Orthorhombic Ti3MoPt from first principles

The starting structure is a calculated one from the Alexandria database (agm005866179).

How was it computed?
Structure relaxed by r2SCAN in our DFT code. Also run on that structure: the hybrid HSE06 (our DFT code). Relaxed separately: PBEsol (our DFT code) and the machine-learned potential PET-MAD-S 1.6.

Computing times, on virtual CPUs of a shared AMD EPYC server
Method | k-points | One run
r2SCAN (our DFT code) | 7×7×7 | 1.7 min on 1 CPU
r2SCAN (VASP) | 7×7×7 | not given
PBEsol (our DFT code) | 7×7×7 | 60 s on 1 CPU
r2SCAN+rVV10+SOC (our DFT code) | 7×7×7 | 3 min on 2 CPUs
TM (VASP) | 7×7×7 | not given
HSE06 (our DFT code) | 7×7×7 | 2.5 min on 8 CPUs
PET-MAD-S 1.6 | n/a | under 1 s on 1 CPU
One run is the wall time to compute the 10-atom cell from scratch, at fixed geometry with those k-points, plus any analysis of its bands, orbitals and charges, which differs between methods.

HSE06 tends to make a metal's bands too wide and its moments too large, so a GGA is often nearer to measurement. The density of states is a broadened average over interpolated bands, and can be 20% or more from the value at the Fermi level itself.

Where are the atoms?
The crystal is orthorhombic (Cmcm). Its primitive cell in fractional coordinates:
a, b, c = 8.251, 8.251, 4.428 Å; α, β, γ = 90°, 90°, 148.87°
Ti 0.9454 0.0546 0.25
Ti 0.0546 0.9454 0.75
Ti 0.7503 0.2497 0.25
Ti 0.2497 0.7503 0.75
Ti 0.5554 0.4446 0.25
Ti 0.4446 0.5554 0.75
Mo 0.151 0.849 0.25
Mo 0.849 0.151 0.75
Pt 0.35 0.65 0.25
Pt 0.65 0.35 0.75

What does the calculation predict?
Formation energy (eV/atom): r2SCAN gives −0.576, PBEsol gives −0.554, PET-MAD-S 1.6 gives −0.573
Volume per atom (Å³): r2SCAN gives 15.58, PBEsol gives 15.19, PET-MAD-S 1.6 gives 15.81
Bulk modulus (GPa): PBEsol gives 186, PET-MAD-S 1.6 gives 152
Density of states at E_F (states/eV per atom): r2SCAN gives 0.70, HSE06 gives 0.53, PBEsol gives 0.70
Shear modulus (GPa): PBEsol gives 90, PET-MAD-S 1.6 gives 69
Debye temperature from elasticity (K): PBEsol gives 413, PET-MAD-S 1.6 gives 363

It has no band gap in r2SCAN, and the states at the Fermi level are mainly Ti d. It has none in HSE06 either.

What is known of its stability?
At 0 K, PBEsol finds no imaginary vibration at the zone centre.